Crystal record: ScIn3Ga2Al2O12 (R3)

ScIn3Ga2Al2O12 was derived from In2GaAlO6 (R3; itself made from In2O3 by substitution) by replacing 25% of the In by Sc in an ordered pattern.

How was it computed?
VASP relaxed the cell in PBE, with PBE PAW potentials (O, Al, Sc_sv, Ga_d, In_d), a 520 eV cutoff, Gaussian smearing of 0.02 eV. A copy was also relaxed with the machine-learned potential MACE-MPA-0+D3(BJ).

Computing times, on virtual CPUs of a shared server
Method | k-points | One run
PBE (VASP) | 5×5×5 | 4.3 min on 2 CPUs
MACE-MPA-0+D3(BJ) | n/a | under 1 s on 1 CPU
One run is the wall time to compute the 20-atom cell from scratch, at fixed geometry with those k-points, plus any analysis of its bands, orbitals and charges, which differs between methods.

What does the calculation predict?
Property | PBE | MACE-MPA-0+D3(BJ)
Band gap (eV) | 2.49 | n/a
Formation energy (eV/atom) | −2.190 | −2.441
Volume per atom (Å³) | 10.92 | 10.65
Bulk modulus (GPa) | n/a | 172
Harmonic-mean electron mass (m_e) | 0.268 | n/a

In PBE the gap is nearly direct in this ordered cell; the valence edge is mainly O p; the conduction edge is mainly In s and O s.

What is known of its stability?
At 0 K, MACE-MPA-0+D3(BJ) finds no imaginary vibration in a supercell of 80 atoms.

Where are the atoms?
The crystal is trigonal, R3 (No. 146, hexagonal axes), with a = 5.241 Å, c = 27.538 Å. Its sites are O 9b (0.0553, 0.3388, 0.2902), 9b (0.3235, 0.0491, 0.1249), 9b (0.6347, 0.0219, 0.2049), 9b (0.2923, 0.3560, 0.0391); Al 3a (0, 0, 0.3245), 3a (0, 0, 0.8252); Ga 3a (0, 0, 0.0729), 3a (0, 0, 0.5716); Sc 3a (0, 0, 0.1804); In 3a (0, 0, 0.6816), 3a (0, 0, 0.4339), 3a (0, 0, 0.9329).